Relaxed structures: NbIr

In NbIr, one Nb atom in 12 (site 2 of 2) was replaced by Ti, V or Mo. All runs used one cell of 24 atoms, in which the atoms and the lattice relaxed.

NbIr (Pmma), relaxed in HSE06:
{"group": "Pmma", "cell": {"a": 13.656, "b": 2.849, "c": 4.828}, "sites": [["Ir", "2f", 0.25, 0.5, 0.534], ["Ir", "4j", 0.0826, 0.5, 0.1731], ["Nb", "2e", 0.25, 0, 0.0452], ["Nb", "4i", 0.0853, 0, 0.6701]]}

NbIr (Pmma), relaxed in HISS:
{"group": "Pmma", "cell": {"a": 13.637, "b": 2.846, "c": 4.813}, "sites": [["Ir", "2f", 0.25, 0.5, 0.5373], ["Ir", "4j", 0.0826, 0.5, 0.1747], ["Nb", "2e", 0.25, 0, 0.0509], ["Nb", "4i", 0.0855, 0, 0.6719]]}

Ti substituting for Nb (site 2 of 2) in NbIr (Pmma), 1 in 12, relaxed in r2SCAN:
24
Lattice="0.0503 2.8665 4.8304 0.0503 -2.8665 4.8304 13.6965 0 0.1435" pbc="T T T"
Nb 3.463 0 0.314
Nb 12.539 0 1.648
Nb 8.02 0 1.717
Ir 3.388 -1.424 2.685
Ir 3.388 1.424 2.685
Ti 1.195 0 3.222
Nb 5.715 0 3.331
Ir 12.645 -1.424 4.05
Ir 12.645 1.424 4.05
Ir 8.024 -1.432 4.11
Ir 8.024 1.432 4.11
Nb 10.322 0 4.715
Nb 3.529 0 5.133
Ir 1.221 -1.432 5.638
Ir 1.221 1.432 5.638
Ir 5.778 -1.434 5.777
Ir 5.778 1.434 5.777
Nb 12.582 0 6.467
Nb 8.07 0 6.552
Ir 10.353 -1.439 7.164
Ir 10.353 1.439 7.164
Nb 1.211 0 8.028
Nb 5.742 0 8.161
Nb 10.359 0 9.516

Ti substituting for Nb (site 2 of 2) in NbIr (Pmma), 1 in 12, relaxed in PBEsol:
24
Lattice="0.032 2.8414 4.8081 0.032 -2.8414 4.8081 13.6258 0 0.0916" pbc="T T T"
Nb 3.424 0 0.26
Nb 12.47 0 1.619
Nb 7.98 0 1.658
Ir 3.384 -1.411 2.627
Ir 3.384 1.411 2.627
Ti 1.177 0 3.219
Nb 5.681 0 3.274
Ir 7.966 -1.42 4.046
Ir 12.555 -1.412 4.01
Ir 7.966 1.42 4.046
Ir 12.555 1.412 4.01
Nb 10.251 0 4.677
Nb 3.467 0 5.053
Ir 1.179 -1.418 5.634
Ir 1.179 1.418 5.634
Ir 5.724 -1.421 5.705
Ir 5.724 1.421 5.705
Nb 12.505 0 6.424
Nb 8.005 0 6.474
Ir 10.272 -1.424 7.11
Ir 10.272 1.424 7.11
Nb 1.195 0 8.024
Nb 5.683 0 8.085
Nb 10.279 0 9.465

Ti substituting for Nb (site 2 of 2) in NbIr (Pmma), 1 in 12, relaxed in HSE06 (doubtful: the cells may differ in a second way, such as a distortion that only some of them made, so their differences needn't come from the stated change):
24
Lattice="-0.0002 2.9353 4.7093 -0.0002 -2.9353 4.7093 13.5747 0 -0.0021" pbc="T T T"
Nb 3.519 0 0.39
Nb 12.485 0 1.195
Nb 7.771 0 1.961
Ir 3.217 -1.46 2.744
Ir 3.217 1.46 2.744
Ti 1.021 0 2.773
Ir 12.464 -1.456 3.533
Nb 5.645 0 3.524
Ir 12.464 1.456 3.533
Ir 8.063 -1.47 4.304
Nb 10.326 0 4.317
Ir 8.063 1.47 4.304
Ir 1.265 -1.461 5.106
Nb 3.53 0 5.097
Ir 1.265 1.461 5.106
Ir 5.648 -1.47 5.878
Nb 12.438 0 5.89
Ir 5.648 1.47 5.878
Ir 10.049 -1.468 6.665
Nb 7.771 0 6.672
Ir 10.049 1.468 6.665
Nb 0.983 0 7.457
Nb 5.635 0 8.228
Nb 10.354 0 9.034

Ti substituting for Nb (site 2 of 2) in NbIr (Pmma), 1 in 12, relaxed in HISS (doubtful: the cells may differ in a second way, such as a distortion that only some of them made, so their differences needn't come from the stated change):
24
Lattice="-0.0027 2.944 4.6895 -0.0027 -2.944 4.6895 13.5232 0 -0.0093" pbc="T T T"
Nb 3.508 0 0.387
Nb 12.444 0 1.175
Nb 7.733 0 1.952
Ir 3.199 -1.465 2.728
Ir 3.199 1.465 2.728
Ti 1.012 0 2.762
Ir 12.41 -1.462 3.503
Nb 5.628 0 3.515
Ir 12.41 1.462 3.503
Ir 8.042 -1.475 4.295
Nb 10.289 0 4.291
Ir 8.042 1.475 4.295
Ir 1.273 -1.466 5.066
Nb 3.516 0 5.072
Ir 1.273 1.466 5.066
Nb 12.39 0 5.848
Ir 5.623 -1.474 5.857
Ir 5.623 1.474 5.857
Ir 9.985 -1.47 6.638
Nb 7.728 0 6.645
Ir 9.985 1.47 6.638
Nb 0.97 0 7.414
Nb 5.614 0 8.2
Nb 10.32 0 8.999

V substituting for Nb (site 2 of 2) in NbIr (Pmma), 1 in 12, relaxed in r2SCAN:
24
Lattice="0.0007 2.8503 4.8313 0.0007 -2.8503 4.8313 13.6687 0 0.0019" pbc="T T T"
Nb 3.433 0 0.223
Nb 7.98 0 1.594
Nb 12.586 0 1.644
Ir 3.367 -1.415 2.595
Ir 3.367 1.415 2.595
V 1.188 0 3.226
Nb 5.648 0 3.255
Ir 7.965 -1.426 4
Ir 12.586 -1.413 3.988
Ir 7.965 1.426 4
Ir 12.586 1.413 3.988
Nb 10.262 0 4.617
Nb 3.355 0 5.017
Ir 1.134 -1.426 5.658
Ir 5.691 -1.42 5.677
Ir 1.134 1.426 5.658
Ir 5.691 1.42 5.677
Nb 8.004 0 6.43
Nb 12.482 0 6.414
Ir 10.262 -1.432 7.078
Ir 10.262 1.432 7.078
Nb 1.146 0 8.044
Nb 5.663 0 8.066
Nb 10.286 0 9.452

V substituting for Nb (site 2 of 2) in NbIr (Pmma), 1 in 12, relaxed in PBEsol:
24
Lattice="0.0033 2.8297 4.8085 0.0033 -2.8297 4.8085 13.5916 0 0.0094" pbc="T T T"
Nb 3.413 0 0.198
Nb 7.939 0 1.595
Nb 12.508 0 1.637
Ir 3.351 -1.404 2.569
Ir 3.351 1.404 2.569
V 1.177 0 3.207
Nb 5.625 0 3.234
Ir 7.921 -1.416 3.987
Ir 12.515 -1.401 3.98
Ir 7.921 1.416 3.987
Ir 12.515 1.401 3.98
Nb 10.204 0 4.624
Nb 3.347 0 4.974
Ir 1.131 -1.415 5.633
Ir 5.662 -1.411 5.648
Ir 1.131 1.415 5.633
Ir 5.662 1.411 5.648
Nb 7.959 0 6.407
Nb 12.421 0 6.4
Ir 10.209 -1.42 7.067
Ir 10.209 1.42 7.067
Nb 1.146 0 8.012
Nb 5.634 0 8.025
Nb 10.227 0 9.437

V substituting for Nb (site 2 of 2) in NbIr (Pmma), 1 in 12, relaxed in HSE06:
24
Lattice="-0.0128 2.84 4.815 -0.0128 -2.84 4.815 13.6055 0 -0.0361" pbc="T T T"
Nb 3.405 0 0.229
Nb 7.948 0 1.53
Nb 12.549 0 1.67
Ir 3.356 -1.415 2.573
Ir 3.356 1.415 2.573
Nb 5.599 0 3.228
V 1.204 0 3.258
Ir 7.91 -1.418 3.935
Ir 7.91 1.418 3.935
Ir 12.505 -1.416 3.962
Ir 12.505 1.416 3.962
Nb 10.206 0 4.565
Nb 3.276 0 4.985
Ir 5.646 -1.413 5.629
Ir 5.646 1.413 5.629
Ir 1.102 -1.426 5.656
Ir 1.102 1.426 5.656
Nb 7.969 0 6.357
Nb 12.41 0 6.369
Ir 10.203 -1.432 7.018
Ir 10.203 1.432 7.018
Nb 1.124 0 8.012
Nb 5.618 0 8.013
Nb 10.21 0 9.367

V substituting for Nb (site 2 of 2) in NbIr (Pmma), 1 in 12, relaxed in HISS:
24
Lattice="-0.0457 2.8287 4.8028 -0.0457 -2.8287 4.8028 13.6349 0 -0.1292" pbc="T T T"
Nb 3.364 0 0.258
Nb 7.975 0 1.419
Nb 12.568 0 1.591
Ir 3.357 -1.415 2.572
Ir 3.357 1.415 2.572
Nb 5.575 0 3.223
V 1.181 0 3.255
Ir 7.889 -1.409 3.828
Ir 7.889 1.409 3.828
Ir 12.505 -1.414 3.863
Ir 12.505 1.414 3.863
Nb 10.245 0 4.448
Nb 3.223 0 4.98
Ir 1.061 -1.422 5.641
Ir 5.632 -1.407 5.616
Ir 1.061 1.422 5.641
Ir 5.632 1.407 5.616
Nb 7.966 0 6.238
Nb 12.404 0 6.267
Ir 10.174 -1.429 6.899
Ir 10.174 1.429 6.899
Nb 1.058 0 7.97
Nb 5.545 0 8.009
Nb 10.181 0 9.22

Mo substituting for Nb (site 2 of 2) in NbIr (Pmma), 1 in 12, relaxed in r2SCAN:
24
Lattice="-0.0075 2.8492 4.8449 -0.0075 -2.8492 4.8449 13.7046 0 -0.0213" pbc="T T T"
Nb 3.435 0 0.19
Nb 8.002 0 1.562
Nb 12.619 0 1.671
Ir 3.408 -1.424 2.568
Ir 3.408 1.424 2.568
Nb 5.677 0 3.211
Mo 1.183 0 3.268
Ir 7.973 -1.423 3.975
Ir 12.576 -1.423 4.029
Ir 7.973 1.423 3.975
Ir 12.576 1.423 4.029
Nb 10.272 0 4.614
Nb 3.347 0 5.005
Ir 5.693 -1.418 5.648
Ir 5.693 1.418 5.648
Ir 1.116 -1.427 5.7
Ir 1.116 1.427 5.7
Nb 8.027 0 6.411
Nb 12.52 0 6.466
Ir 10.284 -1.43 7.086
Ir 10.284 1.43 7.086
Nb 5.69 0 8.049
Nb 1.15 0 8.097
Nb 10.253 0 9.468

Mo substituting for Nb (site 2 of 2) in NbIr (Pmma), 1 in 12, relaxed in PBEsol:
24
Lattice="-0.0058 2.8295 4.8203 -0.0058 -2.8295 4.8203 13.6259 0 -0.0165" pbc="T T T"
Nb 3.418 0 0.168
Nb 7.954 0 1.57
Nb 12.541 0 1.65
Ir 3.387 -1.413 2.543
Ir 3.387 1.413 2.543
Mo 1.17 0 3.239
Nb 5.647 0 3.203
Ir 7.932 -1.414 3.968
Ir 12.508 -1.412 4.004
Ir 7.932 1.414 3.968
Ir 12.508 1.412 4.004
Nb 10.215 0 4.618
Nb 3.34 0 4.964
Ir 5.664 -1.41 5.627
Ir 5.664 1.41 5.627
Ir 1.116 -1.417 5.662
Ir 1.116 1.417 5.662
Nb 7.976 0 6.392
Nb 12.449 0 6.428
Ir 10.224 -1.419 7.07
Ir 10.224 1.419 7.07
Nb 1.142 0 8.048
Nb 5.659 0 8.015
Nb 10.201 0 9.449
